Relaxed structures: ZnN2O6

In ZnN2O6, one Zn atom in 4 was replaced by Mg, Al or Ga. All runs used one cell of 36 atoms, in which the atoms and the lattice relaxed.

Mg substituting for Zn in ZnN2O6 (Pa-3), 1 in 4, relaxed in PBEsol (VASP):
{"group": "R-3", "cell": {"a": 10.653, "c": 12.922}, "sites": [["Mg", "3b", 0, 0, 0.5], ["N", "6c", 0, 0, 0.1774], ["N", "18f", 0.0478, 0.5983, 0.2731], ["O", "18f", 0.005, 0.8844, 0.1777], ["O", "18f", 0.0116, 0.6378, 0.1918], ["O", "18f", 0.0353, 0.4432, 0.6499], ["O", "18f", 0.0666, 0.8997, 0.6091], ["Zn", "9d", 0, 0.5, 0.5]]}

Al substituting for Zn in ZnN2O6 (Pa-3), 1 in 4, spin-polarized, relaxed in PBEsol (VASP):
{"group": "R-3", "cell": {"a": 10.662, "c": 12.318}, "sites": [["Al", "3b", 0, 0, 0.5], ["N", "6c", 0, 0, 0.1772], ["N", "18f", 0.0519, 0.5976, 0.2599], ["O", "18f", 0.0032, 0.8835, 0.1774], ["O", "18f", 0.0145, 0.6385, 0.1758], ["O", "18f", 0.0355, 0.4655, 0.6641], ["O", "18f", 0.0457, 0.8941, 0.6015], ["Zn", "9d", 0, 0.5, 0.5]]}
